Relaxed structures: TiNbO4

In TiNbO4, a fraction x of the Ti atoms was replaced by Ru. Every composition used one cell of 12 atoms with 2 of these sites, and the atoms and the lattice relaxed.

TiNbO4 (F222), spin-polarized, relaxed in PBEsol:
{"group": "F222", "cell": {"a": 5.518, "b": 5.519, "c": 9.559}, "sites": [["Nb", "4a", 0, 0, 0], ["O", "8g", 0, 0, 0.2107], ["O", "8h", 0.25, 0.25, 0.54], ["Ti", "4d", 0.25, 0.25, 0.75]]}

RuNbO4 (F222), spin-polarized, relaxed in PBEsol:
{"group": "F222", "cell": {"a": 5.611, "b": 5.612, "c": 8.948}, "sites": [["Nb", "4a", 0, 0, 0], ["O", "8g", 0, 0, 0.2225], ["O", "8h", 0.25, 0.25, 0.0169], ["Ru", "4c", 0.25, 0.25, 0.25]]}
